Relaxed structures: SnWO5

In SnWO5, every Sn atom was replaced by Hf or Pb. Each began in the structure of SnWO5, and the atoms and the lattice relaxed within its symmetry.

PbWO5 (Pc), held on the lattice of SnWO5, relaxed in PBE (VASP):
{"group": "Pc", "cell": {"a": 3.805, "b": 3.852, "c": 13.686, "beta": 98.72}, "sites": [["O", "2a", 0.212, 0.0127, 0.0061], ["O", "2a", 0.2421, 0.4701, 0.6436], ["O", "2a", 0.3013, 0.0039, 0.2871], ["O", "2a", 0.7185, 0.4963, 0.4027], ["O", "2a", 0.757, 0.0254, 0.1567], ["Pb", "2a", 0.8546, 0.0043, 0.8658], ["W", "2a", 0.2644, 0.0656, 0.138]]}
